Relaxed structures: Ti2Ni

One point defect at a time was put into Ti2Ni: Ni-on-Ti antisite; Ni vacancy; N interstitial. The perfect cell has 24 atoms. Its lattice was held, and the atoms relaxed.

Ti2Ni (I4/mcm), relaxed in r2SCAN+rVV10:
{"group": "I4/mcm", "cell": {"a": 5.981, "c": 4.888}, "sites": [["Ni", "4a", 0, 0, 0.25], ["Ti", "8h", 0.1605, 0.3395, 0.5]]}

A neutral Ni-on-Ti antisite in Ti2Ni (I4/mcm), 24-atom cell, relaxed in r2SCAN:
{"group": "Imm2", "cell": {"a": 8.482, "b": 9.804, "c": 8.482}, "sites": [["Ni", "2a", 0, 0, 0.8531], ["Ni", "8e", 0.2445, 0.1223, 0.7562], ["Ni", "8e", 0.2492, 0.3745, 0.7444], ["Ti", "2a", 0, 0, 0.1361], ["Ti", "2b", 0, 0.5, 0.1561], ["Ti", "2b", 0, 0.5, 0.8398], ["Ti", "4c", 0.1595, 0, 0.4928], ["Ti", "4c", 0.1641, 0.5, 0.4981], ["Ti", "4d", 0, 0.2357, 0.671], ["Ti", "4d", 0, 0.2501, 0.3355], ["Ti", "8e", 0.1611, 0.2567, 0.0043]]}

A neutral Ni-on-Ti antisite in Ti2Ni (I4/mcm), 24-atom cell, relaxed in PBEsol:
{"group": "Imm2", "cell": {"a": 8.437, "b": 9.683, "c": 8.437}, "sites": [["Ni", "2a", 0, 0, 0.8499], ["Ni", "8e", 0.2452, 0.1228, 0.7559], ["Ni", "8e", 0.2494, 0.1252, 0.2451], ["Ti", "2a", 0, 0, 0.1344], ["Ti", "2b", 0, 0.5, 0.1566], ["Ti", "2b", 0, 0.5, 0.8405], ["Ti", "4c", 0.1589, 0, 0.4951], ["Ti", "4c", 0.1626, 0.5, 0.4987], ["Ti", "4d", 0, 0.2368, 0.6698], ["Ti", "4d", 0, 0.25, 0.3369], ["Ti", "8e", 0.1601, 0.2568, 0.0034]]}

A neutral Ni-on-Ti antisite in Ti2Ni (I4/mcm), 24-atom cell, relaxed in r2SCAN+rVV10:
{"group": "Imm2", "cell": {"a": 8.459, "b": 9.775, "c": 8.459}, "sites": [["Ni", "2a", 0, 0, 0.8527], ["Ni", "8e", 0.2445, 0.1223, 0.7562], ["Ni", "8e", 0.2492, 0.3746, 0.7446], ["Ti", "2a", 0, 0, 0.1359], ["Ti", "2b", 0, 0.5, 0.1561], ["Ti", "2b", 0, 0.5, 0.8399], ["Ti", "4c", 0.1592, 0, 0.4932], ["Ti", "4c", 0.1637, 0.5, 0.4983], ["Ti", "4d", 0, 0.2361, 0.6706], ["Ti", "4d", 0, 0.2501, 0.3357], ["Ti", "8e", 0.161, 0.2565, 0.0042]]}

A neutral Ni vacancy in Ti2Ni (I4/mcm), 24-atom cell, relaxed in r2SCAN:
{"group": "I422", "cell": {"a": 8.482, "c": 9.804}, "sites": [["Ni", "2b", 0, 0, 0.5], ["Ni", "4c", 0, 0.5, 0], ["Ni", "4d", 0, 0.5, 0.25], ["Ni", "4e", 0, 0, 0.2488], ["Ti", "16k", 0.0879, 0.2492, 0.8744], ["Ti", "16k", 0.0917, 0.2509, 0.3747]]}

A neutral Ni vacancy in Ti2Ni (I4/mcm), 24-atom cell, relaxed in PBEsol:
{"group": "I422", "cell": {"a": 8.437, "c": 9.683}, "sites": [["Ni", "2b", 0, 0, 0.5], ["Ni", "4c", 0, 0.5, 0], ["Ni", "4d", 0, 0.5, 0.25], ["Ni", "4e", 0, 0, 0.249], ["Ti", "16k", 0.0882, 0.2479, 0.8754], ["Ti", "16k", 0.0926, 0.2512, 0.3747]]}

A neutral Ni vacancy in Ti2Ni (I4/mcm), 24-atom cell, relaxed in r2SCAN+rVV10:
{"group": "I422", "cell": {"a": 8.459, "c": 9.775}, "sites": [["Ni", "2b", 0, 0, 0.5], ["Ni", "4c", 0, 0.5, 0], ["Ni", "4d", 0, 0.5, 0.25], ["Ni", "4e", 0, 0, 0.2487], ["Ti", "16k", 0.0879, 0.2489, 0.8747], ["Ti", "16k", 0.0918, 0.2509, 0.3747]]}
